Relaxed structures: Sn3Ge3N8

One point defect at a time was put into Sn3Ge3N8: N vacancy (site 2 of 8); Ge vacancy (site 1 of 3); Sn vacancy (site 1 of 3). The perfect cell has 28 atoms. Its lattice was held, and the atoms relaxed.

Sn3Ge3N8 (Pm), relaxed in PBEsol (Quantum ESPRESSO):
{"group": "Pm", "cell": {"a": 8.273, "b": 3.243, "c": 8.451, "beta": 118.6}, "sites": [["Ge", "1a", 0.2522, 0, 0.8446], ["Ge", "1a", 0.5939, 0, 0.7546], ["Ge", "1b", 0.3942, 0.5, 0.2272], ["N", "1a", 0.0002, 0, 0.7036], ["N", "1a", 0.3089, 0, 0.2749], ["N", "1a", 0.3479, 0, 0.6885], ["N", "1a", 0.724, 0, 0.0019], ["N", "1b", 0.0057, 0.5, 0.3678], ["N", "1b", 0.326, 0.5, 0.9798], ["N", "1b", 0.6451, 0.5, 0.324], ["N", "1b", 0.646, 0.5, 0.676], ["Sn", "1a", 0.1693, 0, 0.4211], ["Sn", "1b", 0.7442, 0.5, 0.1477], ["Sn", "1b", 0.8425, 0.5, 0.5884]]}

A neutral N vacancy (site 2 of 8) in Sn3Ge3N8 (Pm), 28-atom cell, relaxed in PBEsol (Quantum ESPRESSO):
27
Lattice="0 -6.4862 0 8.4498 0 0.1539 -4.0922 3.2431 7.1899" pbc="T T T"
N 2.505 -4.865 0.09
N 2.356 -1.622 0.154
Sn 2.892 -3.244 1.221
Sn 2.892 0.001 1.221
Sn 6.191 -3.234 1.866
Sn 6.191 -0.009 1.866
N 7.341 -1.622 2.091
N -1.151 -4.865 2.168
N 1.323 -3.232 2.625
N 1.323 -0.011 2.625
N 4.331 -3.245 2.652
N 4.331 0.002 2.652
Ge 0.418 -1.622 2.943
Ge 0.502 -4.865 2.997
Ge 4.064 -3.256 4.471
Ge 4.064 0.013 4.471
N -0.061 -1.622 4.725
N -2.611 -3.234 4.945
N -2.611 -0.009 4.945
N 3.3 -1.622 5.045
N 3.299 1.622 5.088
Ge -1.769 -1.622 5.447
Ge -1.784 1.622 5.49
Sn 1.289 1.622 5.777
Sn 1.5 -1.622 6.033
N 1.234 -3.292 7.158
N 1.234 0.049 7.158

A neutral Ge vacancy (site 1 of 3) in Sn3Ge3N8 (Pm), 28-atom cell, spin-polarized, relaxed in PBEsol (Quantum ESPRESSO):
27
Lattice="0 -6.4862 0 8.4498 0 0.1539 -4.0922 3.2431 7.1899" pbc="T T T"
N 2.495 -1.622 0.124
N 2.464 -4.865 0.179
Sn 2.759 -3.233 1.324
Sn 2.759 -0.01 1.324
Sn 6.261 -3.273 1.803
Sn 6.261 0.03 1.803
N -0.94 -4.865 1.861
N -1.083 -1.622 1.954
N 4.377 -3.246 2.577
N 4.377 0.003 2.577
N 1.498 -3.082 2.97
N 1.498 -0.161 2.97
Ge 0.361 -1.622 3.062
Ge 4.043 -3.254 4.373
Ge 4.043 0.01 4.373
N -0.275 1.622 4.585
N -0.177 -1.622 4.823
N 3.217 -1.622 4.873
N -2.716 -3.226 5.024
N -2.716 -0.017 5.024
N 3.303 1.622 4.964
Ge -1.867 -1.622 5.54
Ge -1.903 1.622 5.505
Sn 1.425 1.622 5.768
Sn 1.477 -1.622 6.001
N 1.378 -3.303 7.083
N 1.378 0.06 7.083

A neutral Sn vacancy (site 1 of 3) in Sn3Ge3N8 (Pm), 28-atom cell, spin-polarized, relaxed in PBEsol (Quantum ESPRESSO):
27
Lattice="0 -6.4862 0 8.4498 0 0.1539 -4.0922 3.2431 7.1899" pbc="T T T"
N 2.255 -4.865 0.05
N 2.255 -1.621 0.05
Sn 2.857 -3.243 1.152
Sn 6.117 0 1.946
Sn 6.192 -3.243 1.969
N 7.318 -4.884 2.119
N 7.318 -1.602 2.119
N 1.306 -3.243 2.578
N 4.276 -3.243 2.639
N 4.191 0 2.641
Ge 0.427 -4.855 2.942
Ge 0.427 -1.631 2.942
N 1.347 0 2.952
Ge 4.078 -3.243 4.474
Ge 4.055 0 4.474
N -2.544 -3.243 4.745
N -0.028 -1.668 4.742
N -0.028 1.668 4.742
N -2.58 0 4.85
N 3.334 -1.622 5.075
N 3.334 1.622 5.075
Ge -1.742 -1.642 5.412
Ge -1.742 1.642 5.412
Sn 1.522 -1.615 6.045
Sn 1.522 1.615 6.045
N 1.449 -3.243 7.185
N 1.253 0 7.244
